Relaxed structures: Ba3Ti2SnO9

Shear strain was applied to Ba3Ti2SnO9 between [010] and [100]. The strain is the decrease of the right angle between them, in hundredths of a radian. Indices refer to the conventional cell of the ordered crystal (Cmmm). On the cubic axes of the simpler crystal in which Ti and Sn aren't told apart, [010] is of the type <110> and [100] is of the type <110>. Only the atoms relaxed in the strained cells.

Ba3Ti2SnO9 (Cmmm), +1.12% shear strain between [010] and [100], relaxed in r2SCAN (VASP):
{"group": "P2/m", "cell": {"a": 5.714, "b": 4.053, "c": 9.004, "beta": 107.86}, "sites": [["Ba", "1e", 0.5, 0.5, 0], ["Ba", "2n", 0.1692, 0.5, 0.3389], ["O", "1b", 0, 0.5, 0], ["O", "1c", 0, 0, 0.5], ["O", "1g", 0.5, 0, 0.5], ["O", "2m", 0.1714, 0, 0.828], ["O", "2m", 0.343, 0, 0.1722], ["O", "2n", 0.3317, 0.5, 0.6628], ["Sn", "1a", 0, 0, 0], ["Ti", "2m", 0.3328, 0, 0.6649]]}

Ba3Ti2SnO9 (Cmmm), +1.12% shear strain between [010] and [100], relaxed in PBE (VASP):
{"group": "P2/m", "cell": {"a": 5.754, "b": 4.085, "c": 9.068, "beta": 107.86}, "sites": [["Ba", "1e", 0.5, 0.5, 0], ["Ba", "2n", 0.1696, 0.5, 0.3396], ["O", "1b", 0, 0.5, 0], ["O", "1c", 0, 0, 0.5], ["O", "1g", 0.5, 0, 0.5], ["O", "2m", 0.1719, 0, 0.8274], ["O", "2m", 0.3441, 0, 0.1728], ["O", "2n", 0.3313, 0.5, 0.662], ["Sn", "1a", 0, 0, 0], ["Ti", "2m", 0.3326, 0, 0.6646]]}

Ba3Ti2SnO9 (Cmmm), +2.25% shear strain between [010] and [100], relaxed in r2SCAN (VASP):
{"group": "P2/m", "cell": {"a": 5.714, "b": 4.053, "c": 8.974, "beta": 107.27}, "sites": [["Ba", "1e", 0.5, 0.5, 0], ["Ba", "2n", 0.169, 0.5, 0.3389], ["O", "1b", 0, 0.5, 0], ["O", "1c", 0, 0, 0.5], ["O", "1g", 0.5, 0, 0.5], ["O", "2m", 0.1717, 0, 0.8281], ["O", "2m", 0.3428, 0, 0.1722], ["O", "2n", 0.332, 0.5, 0.6628], ["Sn", "1a", 0, 0, 0], ["Ti", "2m", 0.3331, 0, 0.6649]]}

Ba3Ti2SnO9 (Cmmm), +2.25% shear strain between [010] and [100], relaxed in PBE (VASP):
{"group": "P2/m", "cell": {"a": 5.755, "b": 4.085, "c": 9.038, "beta": 107.27}, "sites": [["Ba", "1e", 0.5, 0.5, 0], ["Ba", "2n", 0.1694, 0.5, 0.3396], ["O", "1b", 0, 0.5, 0], ["O", "1c", 0, 0, 0.5], ["O", "1g", 0.5, 0, 0.5], ["O", "2m", 0.1722, 0, 0.8276], ["O", "2m", 0.344, 0, 0.1729], ["O", "2n", 0.3316, 0.5, 0.662], ["Sn", "1a", 0, 0, 0], ["Ti", "2m", 0.333, 0, 0.6646]]}

Ba3Ti2SnO9 (Cmmm), +3.38% shear strain between [010] and [100], relaxed in r2SCAN (VASP):
{"group": "P2/m", "cell": {"a": 5.714, "b": 4.053, "c": 8.944, "beta": 106.68}, "sites": [["Ba", "1e", 0.5, 0.5, 0], ["Ba", "2n", 0.1688, 0.5, 0.3389], ["O", "1b", 0, 0.5, 0], ["O", "1c", 0, 0, 0.5], ["O", "1g", 0.5, 0, 0.5], ["O", "2m", 0.1719, 0, 0.8281], ["O", "2m", 0.3426, 0, 0.1723], ["O", "2n", 0.3323, 0.5, 0.6628], ["Sn", "1a", 0, 0, 0], ["Ti", "2m", 0.3335, 0, 0.6649]]}

Ba3Ti2SnO9 (Cmmm), +3.38% shear strain between [010] and [100], relaxed in PBE (VASP):
{"group": "P2/m", "cell": {"a": 5.755, "b": 4.085, "c": 9.007, "beta": 106.68}, "sites": [["Ba", "1e", 0.5, 0.5, 0], ["Ba", "2n", 0.1692, 0.5, 0.3396], ["O", "1b", 0, 0.5, 0], ["O", "1c", 0, 0, 0.5], ["O", "1g", 0.5, 0, 0.5], ["O", "2m", 0.1724, 0, 0.8277], ["O", "2m", 0.3438, 0, 0.1729], ["O", "2n", 0.3319, 0.5, 0.662], ["Sn", "1a", 0, 0, 0], ["Ti", "2m", 0.3334, 0, 0.6647]]}
